Computed properties of HoRu2Sn2 (I4/mmm)

The starting structure is that of HoRu2Ge2 (I4/mmm), with Ge replaced by Sn.

How was it computed?
PBEsol: plane-wave DFT, gave the structure
PET-OMat-S: machine-learned potential, relaxed for itself

Computing times, on virtual CPUs of a shared Intel Xeon (Granite Rapids) server
Method | k-points | One run
PBEsol | 9×9×9 | 1.7 min on 4 CPUs
r2SCAN | 9×9×9 | 2.9 min on 2 CPUs
PET-OMat-S | n/a | under 1 s on 1 CPU
One run is the wall time to compute the 5-atom cell from scratch, at fixed geometry with those k-points, plus any analysis of its bands, orbitals and charges, which differs between methods.

A machine-learned potential finds that this structure, once disturbed, distorts and gains at least 24 meV per atom. The density of states is a broadened average over interpolated bands, and can be 20% or more from the value at the Fermi level itself. PBEsol: Without U the 4f levels lie too near the Fermi level. The spins were started parallel, and another order may lie lower.

What does the calculation predict?
Property | PBEsol | PET-OMat-S
Formation energy (eV/atom) | −0.240 | −0.193
Spin moment per atom (μB) | 0.72 | n/a
Volume per atom (Å³) | 21.11 | 21.59
Bulk modulus (GPa) | n/a | 109
Density of states at E_F (states/eV per atom) | 1.26 | n/a

It has no band gap in PBEsol, and the states at the Fermi level are mainly Ho f and Ru d.

What is known of its stability?
At 0 K, PET-OMat-S finds it unstable, with imaginary vibration at the zone centre (down to 35i cm⁻¹).

Where are the atoms?
Tetragonal, I4/mmm (No. 139), with a = 4.470 Å, c = 10.564 Å
Ru 4d (0, 1/2, 1/4)
Sn 4e (0, 0, 0.3680)
Ho 2a (0, 0, 0)